Computed properties of C8H18N2Se4 (C2/m)

This crystal was derived from C8H18N2O4 (C2/m) by replacing O by Se.

Structure relaxed by r2SCAN+D3(BJ) in our DFT code. Also run on that structure: the hybrid HSE06+D3(BJ) (our DFT code).

Computing times, on virtual CPUs of a shared AMD EPYC server
Method | k-points | One run
r2SCAN+D3(BJ) (our DFT code) | 4×4×4 | 88 s on 1 CPU
r2SCAN+D3(BJ) (VASP) | 4×4×4 | not given
r2SCAN+D3(BJ)-ATM (our DFT code) | 4×4×4 | 94 s on 2 CPUs
ωB97X (VASP) | 2×2×2 | not given
HSE06+D3(BJ) (our DFT code) | 3×3×3 | 76 s on 2 CPUs
One run is the wall time to compute the 32-atom cell from scratch, at fixed geometry with those k-points, plus any analysis of its bands, orbitals and charges, which differs between methods. Semilocal runs correct the energies, forces and stresses of HSE06+D3(BJ) (our DFT code) for a coarse k-mesh, and a single run's time leaves them out.

An atom moved by 1.1 Å as the cell relaxed, so its bonds may not be those that it was built with. The formation energy's elemental references include diamond-cubic C. The HSE06+D3(BJ) k-mesh is coarse, which can put its gap about 0.05 eV off.

The crystal is monoclinic, C2/m (No. 12), with a = 14.739 Å, b = 7.321 Å, c = 6.942 Å, β = 93.5°. Its sites are H 4i (0.3856, 0, 0.347), 4i (0.3415, 0, 0.568), 8j (0.0855, 0.215, 0.502), 8j (0.0345, 0.328, 0.295), 4i (0.1190, 0, 0.060), 8j (0.2027, 0.120, 0.206); C 8j (0.0445, 0.332, 0.452), 4i (0.7461, 0, 0.044), 4i (0.1897, 0, 0.115); N 4i (0.4031, 0, 0.497); Se 4i (0.2080, 0, 0.705), 4i (0.3760, 0, 0.021).

Property | r2SCAN+D3(BJ) | HSE06+D3(BJ)
Band gap (eV) | 1.52 | 2.24
Formation energy (eV/atom) | −0.084 | n/a
Volume per atom (Å³) | 11.68 | n/a
Harmonic-mean electron mass (m_e) | 1.431 | 1.323

In r2SCAN+D3(BJ) the gap is indirect; the valence edge is mainly Se p; the conduction edge is mainly C p and Se p. ωB97X typically makes a semiconductor's gap 4.2 eV too wide. The hybrid ωB97X in the program VASP disagrees on the band gap, giving 6.45 eV. The machine-learned potential SevenNet-0+D3(BJ) disagrees on the volume per atom, giving 10.85 Å³.

At 0 K, the machine-learned potential SevenNet-0+D3(BJ) finds no imaginary vibration in a supercell of 64 atoms.